Relaxed structures: TiRuNi2Si8

Hydrostatic pressure was applied to TiRuNi2Si8. The atoms and the lattice relaxed at each pressure.

TiRuNi2Si8 (Cmmm), at 4 GPa, relaxed in PBEsol (VASP):
{"group": "Cmmm", "cell": {"a": 6.945, "b": 13.015, "c": 3.643}, "sites": [["Ni", "4f", 0.25, 0.25, 0.5], ["Ru", "2a", 0, 0, 0], ["Si", "4j", 0, 0.1279, 0.5], ["Si", "4j", 0, 0.3642, 0.5], ["Si", "8p", 0.2474, 0.1411, 0], ["Ti", "2b", 0, 0.5, 0]]}

TiRuNi2Si8 (Cmmm), at 8 GPa, relaxed in PBEsol (VASP):
{"group": "Cmmm", "cell": {"a": 6.876, "b": 12.94, "c": 3.622}, "sites": [["Ni", "4f", 0.25, 0.25, 0.5], ["Ru", "2a", 0, 0, 0], ["Si", "4j", 0, 0.1276, 0.5], ["Si", "4j", 0, 0.3649, 0.5], ["Si", "8p", 0.2476, 0.1413, 0], ["Ti", "2b", 0, 0.5, 0]]}

TiRuNi2Si8 (Cmmm), at 12 GPa, relaxed in PBEsol (VASP):
{"group": "Cmmm", "cell": {"a": 6.809, "b": 12.87, "c": 3.605}, "sites": [["Ni", "4f", 0.25, 0.25, 0.5], ["Ru", "2a", 0, 0, 0], ["Si", "4j", 0, 0.1273, 0.5], ["Si", "4j", 0, 0.3655, 0.5], ["Si", "8p", 0.2478, 0.1416, 0], ["Ti", "2b", 0, 0.5, 0]]}

TiRuNi2Si8 (Cmmm), at 16 GPa, relaxed in PBEsol (VASP):
{"group": "Cmmm", "cell": {"a": 6.744, "b": 12.806, "c": 3.591}, "sites": [["Ni", "4f", 0.25, 0.25, 0.5], ["Ru", "2a", 0, 0, 0], ["Si", "4j", 0, 0.1268, 0.5], ["Si", "4j", 0, 0.3663, 0.5], ["Si", "8p", 0.2479, 0.142, 0], ["Ti", "2b", 0, 0.5, 0]]}
